Relaxed structures: AlN

In AlN, one Al atom in 27 was replaced by Ge, Cd or In. All runs used one cell of 54 atoms, in which the atoms and the lattice relaxed.

AlN (F-43m), relaxed in PBE+D3 (VASP):
{"group": "F-43m", "cell": {"a": 4.38}, "sites": [["Al", "4a", 0, 0, 0], ["N", "4d", 0.25, 0.25, 0.75]]}

Ge substituting for Al in AlN (F-43m), 1 in 27, spin-polarized, relaxed in PBE (Quantum ESPRESSO):
{"group": "F-43m", "cell": {"a": 13.227}, "sites": [["Al", "16e", 0.1664, 0.1664, 0.3336], ["Al", "16e", 0.1667, 0.1667, 0.6667], ["Al", "24f", 0, 0, 0.3337], ["Al", "48h", 0.0013, 0.1679, 0.8321], ["Ge", "4a", 0, 0, 0], ["N", "4d", 0.25, 0.25, 0.75], ["N", "16e", 0.0831, 0.0831, 0.0831], ["N", "16e", 0.0833, 0.0833, 0.4167], ["N", "24g", 0.0836, 0.25, 0.25], ["N", "48h", 0.0833, 0.0833, 0.75]]}

Ge substituting for Al in AlN (F-43m), 1 in 27, spin-polarized, relaxed in PBE+D3 (VASP):
{"group": "F-43m", "cell": {"a": 13.153}, "sites": [["Al", "16e", 0.1664, 0.1664, 0.3336], ["Al", "16e", 0.1667, 0.1667, 0.6667], ["Al", "24f", 0, 0, 0.3337], ["Al", "48h", 0.0013, 0.168, 0.832], ["Ge", "4a", 0, 0, 0], ["N", "4d", 0.25, 0.25, 0.75], ["N", "16e", 0.0833, 0.0833, 0.4167], ["N", "16e", 0.0837, 0.0837, 0.0837], ["N", "24g", 0.0837, 0.25, 0.25], ["N", "48h", 0.0833, 0.0833, 0.75]]}

Cd substituting for Al in AlN (F-43m), 1 in 27, spin-polarized, relaxed in PBE (Quantum ESPRESSO):
{"group": "F-43m", "cell": {"a": 13.292}, "sites": [["Al", "16e", 0.1667, 0.1667, 0.6667], ["Al", "16e", 0.1668, 0.1668, 0.3332], ["Al", "24f", 0, 0, 0.3332], ["Al", "48h", 0.0002, 0.1683, 0.8317], ["Cd", "4a", 0, 0, 0], ["N", "4d", 0.25, 0.25, 0.75], ["N", "16e", 0.0834, 0.0834, 0.4166], ["N", "16e", 0.0942, 0.0942, 0.0942], ["N", "24g", 0.0836, 0.25, 0.25], ["N", "48h", 0.0835, 0.0835, 0.75]]}

Cd substituting for Al in AlN (F-43m), 1 in 27, spin-polarized, relaxed in PBE+D3 (VASP):
{"group": "F-43m", "cell": {"a": 13.216}, "sites": [["Al", "16e", 0.1667, 0.1667, 0.3333], ["Al", "16e", 0.1668, 0.1668, 0.6668], ["Al", "24f", 0, 0, 0.3332], ["Al", "48h", 0.0003, 0.1683, 0.1683], ["Cd", "4a", 0, 0, 0], ["N", "4c", 0.25, 0.25, 0.25], ["N", "16e", 0.0834, 0.0834, 0.5834], ["N", "16e", 0.0943, 0.0943, 0.9057], ["N", "24g", 0.0836, 0.25, 0.75], ["N", "48h", 0.0835, 0.0835, 0.25]]}

In substituting for Al in AlN (F-43m), 1 in 27, relaxed in PBE (Quantum ESPRESSO):
{"group": "F-43m", "cell": {"a": 13.287}, "sites": [["Al", "16e", 0.1667, 0.1667, 0.6667], ["Al", "16e", 0.1668, 0.1668, 0.3332], ["Al", "24f", 0, 0, 0.3333], ["Al", "48h", 0.0003, 0.1684, 0.1684], ["In", "4a", 0, 0, 0], ["N", "4d", 0.25, 0.25, 0.75], ["N", "16e", 0.0834, 0.0834, 0.4166], ["N", "16e", 0.0915, 0.0915, 0.0915], ["N", "24g", 0.0837, 0.25, 0.25], ["N", "48h", 0.0834, 0.0834, 0.7501]]}

In substituting for Al in AlN (F-43m), 1 in 27, relaxed in PBE+D3 (VASP):
{"group": "F-43m", "cell": {"a": 13.211}, "sites": [["Al", "16e", 0.1667, 0.1667, 0.3333], ["Al", "16e", 0.1668, 0.1668, 0.6668], ["Al", "24f", 0, 0, 0.3333], ["Al", "48h", 0.0003, 0.1685, 0.8315], ["In", "4a", 0, 0, 0], ["N", "4c", 0.25, 0.25, 0.25], ["N", "16e", 0.0834, 0.0834, 0.5834], ["N", "16e", 0.0917, 0.0917, 0.9083], ["N", "24g", 0.0837, 0.25, 0.75], ["N", "48h", 0.0834, 0.0834, 0.2499]]}
